Computed properties of Mo4Ni3 (P6/mmm)

This crystal was derived from Ta4Ni3 (P6/mmm) by replacing Ta by Mo.

How was it computed?
Structure relaxed by r2SCAN in our DFT code. Also run on that structure: the hybrid HSE06 (our DFT code) and the hybrid HSEsol+SOC (our DFT code). Relaxed separately: PBEsol (our DFT code).

Computing times, on virtual CPUs of a shared AMD EPYC server
Method | k-points | One run
r2SCAN (our DFT code) | 9×9×8 | 39 s on 1 CPU
r2SCAN (GPAW) | 9×9×8 | not given
PBEsol (our DFT code) | 9×9×8 | 21 s on 1 CPU
SCAN (VASP) | 9×9×8 | not given
HSE06 (our DFT code) | 7×7×7 | 48 s on 4 CPUs
HSEsol+SOC (our DFT code) | 7×7×7 | 2.5 min on 16 CPUs
One run is the wall time to compute the 7-atom cell from scratch, at fixed geometry with those k-points, plus any analysis of its bands, orbitals and charges, which differs between methods.

The properties listed below are for a state with no moment on Ni. HSE06 tends to make a metal's bands too wide and its moments too large, so a GGA is often nearer to measurement. HSEsol+SOC tends to make a metal's bands too wide and its moments too large, so a GGA is often nearer to measurement. HSEsol is HSE06's screened hybrid on PBEsol in place of PBE. The density of states is a broadened average over interpolated bands, and can be 20% or more from the value at the Fermi level itself.

Where are the atoms?
Hexagonal, P6/mmm (No. 191), with a = 4.732 Å, c = 4.790 Å
Ni 3g (0, 1/2, 1/2)
Mo 2c (1/3, 2/3, 0), 2e (0, 0, 0.239)

What is known of its stability?
At 0 K, PBEsol finds an imaginary vibration in a supercell of 126 atoms, which may only come from too few k-points. In r2SCAN it is unstable against its elements.

What does the calculation predict?
Property | Method and value
Formation energy (eV/atom) | r2SCAN gives 0.046, PBEsol gives −0.007
Volume per atom (Å³) | r2SCAN gives 13.27, PBEsol gives 13.08
Bulk modulus (GPa) | PBEsol gives 271
Density of states at E_F (states/eV per atom) | r2SCAN gives 1.09, HSE06 gives 0.76, PBEsol gives 1.12, HSEsol+SOC gives 0.63
Shear modulus (GPa) | PBEsol gives 104
Debye temperature from elasticity (K) | PBEsol gives 454
Highest phonon at Γ (cm⁻¹) | PBEsol gives 376

It has no band gap in r2SCAN, and the states at the Fermi level are mainly Mo d and Ni d. It has none in HSE06 or HSEsol+SOC either. The force field EAM disagrees on the bulk modulus, giving 168 GPa.